Relaxed structures: Mg2GdAg

In Mg2GdAg, every Ag atom was replaced by Cu or Pd. Each began in the structure of Mg2GdAg, and the atoms and the lattice relaxed within its symmetry.

Mg2GdAg (I4/mmm), spin-polarized, relaxed in LDA+U (VASP):
{"group": "I4/mmm", "cell": {"a": 4.873, "c": 6.91}, "sites": [["Ag", "2b", 0, 0, 0.5], ["Gd", "2a", 0, 0, 0], ["Mg", "4d", 0, 0.5, 0.25]]}

Mg2GdAg (I4/mmm), spin-polarized, relaxed in HSE12s (our DFT code):
{"group": "I4/mmm", "cell": {"a": 5.033, "c": 7.166}, "sites": [["Ag", "2b", 0, 0, 0.5], ["Gd", "2a", 0, 0, 0], ["Mg", "4d", 0, 0.5, 0.25]]}

Mg2GdCu (I4/mmm), spin-polarized, unstable to distortion according to a learned potential, relaxed in LDA+U (VASP):
{"group": "I4/mmm", "cell": {"a": 4.776, "c": 6.785}, "sites": [["Cu", "2b", 0, 0, 0.5], ["Gd", "2a", 0, 0, 0], ["Mg", "4d", 0, 0.5, 0.25]]}

Mg2GdCu (I4/mmm), spin-polarized, unstable to distortion according to a learned potential, relaxed in r2SCAN (our DFT code):
{"group": "I4/mmm", "cell": {"a": 4.859, "c": 6.975}, "sites": [["Cu", "2b", 0, 0, 0.5], ["Gd", "2a", 0, 0, 0], ["Mg", "4d", 0, 0.5, 0.25]]}

Mg2GdCu (I4/mmm), spin-polarized, unstable to distortion according to a learned potential, relaxed in HSE06 (our DFT code):
{"group": "I4/mmm", "cell": {"a": 4.924, "c": 7.019}, "sites": [["Cu", "2b", 0, 0, 0.5], ["Gd", "2a", 0, 0, 0], ["Mg", "4d", 0, 0.5, 0.25]]}

Mg2GdCu (I4/mmm), spin-polarized, unstable to distortion according to a learned potential, relaxed in HSE12s (our DFT code):
{"group": "I4/mmm", "cell": {"a": 4.951, "c": 7.063}, "sites": [["Cu", "2b", 0, 0, 0.5], ["Gd", "2a", 0, 0, 0], ["Mg", "4d", 0, 0.5, 0.25]]}

Mg2GdPd (I4/mmm), spin-polarized, unstable to distortion according to a learned potential, relaxed in r2SCAN (our DFT code):
{"group": "I4/mmm", "cell": {"a": 5.024, "c": 6.536}, "sites": [["Gd", "2a", 0, 0, 0], ["Mg", "4d", 0, 0.5, 0.25], ["Pd", "2b", 0, 0, 0.5]]}

Mg2GdPd (I4/mmm), spin-polarized, unstable to distortion according to a learned potential, relaxed in HSE06 (our DFT code):
{"group": "I4/mmm", "cell": {"a": 5.055, "c": 6.545}, "sites": [["Gd", "2a", 0, 0, 0], ["Mg", "4d", 0, 0.5, 0.25], ["Pd", "2b", 0, 0, 0.5]]}

Mg2GdPd (I4/mmm), spin-polarized, unstable to distortion according to a learned potential, relaxed in HSE12s (our DFT code):
{"group": "I4/mmm", "cell": {"a": 5.052, "c": 6.586}, "sites": [["Gd", "2a", 0, 0, 0], ["Mg", "4d", 0, 0.5, 0.25], ["Pd", "2b", 0, 0, 0.5]]}

Mg2GdCu (I4/mmm), held on the lattice of Mg2GdAg, spin-polarized, relaxed in PBEsol (our DFT code):
{"group": "I4/mmm", "cell": {"a": 4.933, "c": 7.02}, "sites": [["Cu", "2b", 0, 0, 0.5], ["Gd", "2a", 0, 0, 0], ["Mg", "4d", 0, 0.5, 0.25]]}

Mg2GdCu (I4/mmm), held on the lattice of Mg2GdAg, spin-polarized, relaxed in LDA+U (VASP):
{"group": "I4/mmm", "cell": {"a": 4.873, "c": 6.91}, "sites": [["Cu", "2b", 0, 0, 0.5], ["Gd", "2a", 0, 0, 0], ["Mg", "4d", 0, 0.5, 0.25]]}

Mg2GdCu (I4/mmm), held on the lattice of Mg2GdAg, spin-polarized, relaxed in r2SCAN (our DFT code):
{"group": "I4/mmm", "cell": {"a": 4.963, "c": 7.147}, "sites": [["Cu", "2b", 0, 0, 0.5], ["Gd", "2a", 0, 0, 0], ["Mg", "4d", 0, 0.5, 0.25]]}

Mg2GdCu (I4/mmm), held on the lattice of Mg2GdAg, spin-polarized, relaxed in HSE06 (our DFT code):
{"group": "I4/mmm", "cell": {"a": 5.014, "c": 7.138}, "sites": [["Cu", "2b", 0, 0, 0.5], ["Gd", "2a", 0, 0, 0], ["Mg", "4d", 0, 0.5, 0.25]]}

Mg2GdCu (I4/mmm), held on the lattice of Mg2GdAg, spin-polarized, relaxed in HSE12s (our DFT code):
{"group": "I4/mmm", "cell": {"a": 5.033, "c": 7.166}, "sites": [["Cu", "2b", 0, 0, 0.5], ["Gd", "2a", 0, 0, 0], ["Mg", "4d", 0, 0.5, 0.25]]}
